Relaxed structures: YGaN2

In YGaN2, one Y atom in 9 was replaced by Ti or Sr. All runs used one cell of 36 atoms, in which the atoms and the lattice relaxed.

YGaN2 (P3m1), relaxed in r2SCAN (VASP):
{"group": "P3m1", "cell": {"a": 3.536, "c": 5.484}, "sites": [["Ga", "1b", "1/3", "2/3", 0.5065], ["N", "1a", 0, 0, 0.4126], ["N", "1b", "1/3", "2/3", 0.8559], ["Y", "1a", 0, 0, 0.9885]]}

Ti substituting for Y in YGaN2 (P3m1), 1 in 9, relaxed in r2SCAN (VASP):
{"group": "R3m", "cell": {"a": 10.626, "c": 16.051}, "sites": [["Ga", "9b", 0.1067, 0.2134, 0.5001], ["Ga", "9b", 0.108, 0.554, 0.4978], ["Ga", "9b", 0.1102, 0.5551, 0.8343], ["N", "3a", 0, 0, 0.2101], ["N", "3a", 0, 0, 0.5351], ["N", "3a", 0, 0, 0.8542], ["N", "9b", 0.0972, 0.1943, 0.3769], ["N", "9b", 0.1051, 0.5526, 0.3784], ["N", "9b", 0.1086, 0.2173, 0.0479], ["N", "18c", 0.0008, 0.3303, 0.5271], ["Ti", "3a", 0, 0, 0.3359], ["Y", "3a", 0, 0, 0.678], ["Y", "3a", 0, 0, 0.9962], ["Y", "18c", 0.0057, 0.3372, 0.0051]]}

Ti substituting for Y in YGaN2 (P3m1), 1 in 9, relaxed in PBEsol (VASP):
{"group": "R3m", "cell": {"a": 10.574, "c": 15.949}, "sites": [["Ga", "9b", 0.1069, 0.2137, 0.5004], ["Ga", "9b", 0.108, 0.554, 0.4982], ["Ga", "9b", 0.1105, 0.5552, 0.8347], ["N", "3a", 0, 0, 0.2098], ["N", "3a", 0, 0, 0.5351], ["N", "3a", 0, 0, 0.8542], ["N", "9b", 0.0973, 0.1946, 0.3766], ["N", "9b", 0.1051, 0.5526, 0.3782], ["N", "9b", 0.1086, 0.2173, 0.0477], ["N", "18c", 0.0008, 0.3305, 0.5272], ["Ti", "3a", 0, 0, 0.3357], ["Y", "3a", 0, 0, 0.6779], ["Y", "3a", 0, 0, 0.9961], ["Y", "18c", 0.0057, 0.3373, 0.005]]}

Sr substituting for Y in YGaN2 (P3m1), 1 in 9, spin-polarized, relaxed in r2SCAN (VASP):
{"group": "R3m", "cell": {"a": 10.593, "c": 16.739}, "sites": [["Ga", "9b", 0.0988, 0.5494, 0.8285], ["Ga", "9b", 0.1083, 0.5541, 0.4978], ["Ga", "9b", 0.1097, 0.2195, 0.4979], ["N", "3a", 0, 0, 0.1801], ["N", "3a", 0, 0, 0.534], ["N", "3a", 0, 0, 0.8616], ["N", "9b", 0.1015, 0.5508, 0.0519], ["N", "9b", 0.1092, 0.5546, 0.3835], ["N", "9b", 0.1103, 0.2206, 0.048], ["N", "18c", 0.0013, 0.332, 0.1976], ["Sr", "3a", 0, 0, 0.3263], ["Y", "3a", 0, 0, 0.0003], ["Y", "3a", 0, 0, 0.6746], ["Y", "18c", 0.0012, 0.334, 0.3372]]}

Sr substituting for Y in YGaN2 (P3m1), 1 in 9, spin-polarized, relaxed in PBEsol (VASP):
{"group": "R3m", "cell": {"a": 10.518, "c": 16.673}, "sites": [["Ga", "9b", 0.1035, 0.5518, 0.8285], ["Ga", "9b", 0.1084, 0.5542, 0.4987], ["Ga", "9b", 0.1099, 0.2198, 0.4985], ["N", "3a", 0, 0, 0.1783], ["N", "3a", 0, 0, 0.5348], ["N", "3a", 0, 0, 0.8631], ["N", "9b", 0.1029, 0.5515, 0.0521], ["N", "9b", 0.1094, 0.5547, 0.3839], ["N", "9b", 0.1104, 0.5552, 0.7138], ["N", "18c", 0.001, 0.3315, 0.1977], ["Sr", "3a", 0, 0, 0.3245], ["Y", "3a", 0, 0, 0.0023], ["Y", "3a", 0, 0, 0.6742], ["Y", "18c", 0.0017, 0.3341, 0.3365]]}
